Relaxed structures: Hf2Ta3

Films of Hf2Ta3 were cut with (001) or (110) faces. Each has the bulk's composition, and bare surfaces. Indices refer to the conventional cell of the ordered crystal (C2/m). On the cubic axes of the simpler crystal in which Hf and Ta aren't told apart, (001) is of the type {433} and (110) is of the type {321}. The in-plane lattice was held at the bulk's, and all atoms relaxed.

The (001) surface of Hf2Ta3 (C2/m), 8.7 Å film, relaxed in LDA (VASP):
15
Lattice="7.2913 -0.0009 0 -1.469 4.39 0 0 0 20.7666" pbc="T T F"
Hf 1.567 2.965 6.79
Ta 4.391 3.91 6.873
Ta 6.314 2.113 7.628
Hf 3.715 1.243 8.138
Ta 0.936 0.313 8.402
Ta 4.207 3.849 9.503
Hf 1.483 2.937 9.656
Ta 6.159 2.061 10.383
Hf 3.543 1.186 11.111
Ta 0.819 0.274 11.264
Ta 4.09 3.809 12.365
Hf 1.311 2.88 12.629
Ta 6.004 2.009 13.139
Ta 0.635 0.213 13.893
Hf 3.459 1.158 13.977

The (110) surface of Hf2Ta3 (C2/m), 8.8 Å film, relaxed in LDA (VASP):
10
Lattice="2.9045 0.0005 0 -0.4987 7.2743 0 0 0 20.9585" pbc="T T F"
Ta 1.001 1.045 6.795
Hf 0.493 3.859 7.433
Ta 2.328 6.47 8.284
Hf 2.095 1.883 9.16
Ta 1.448 4.598 9.991
Ta 0.458 7.007 10.968
Hf 0.31 2.448 11.798
Ta 2.483 5.136 12.674
Hf 1.912 0.472 13.525
Ta 1.404 3.285 14.164
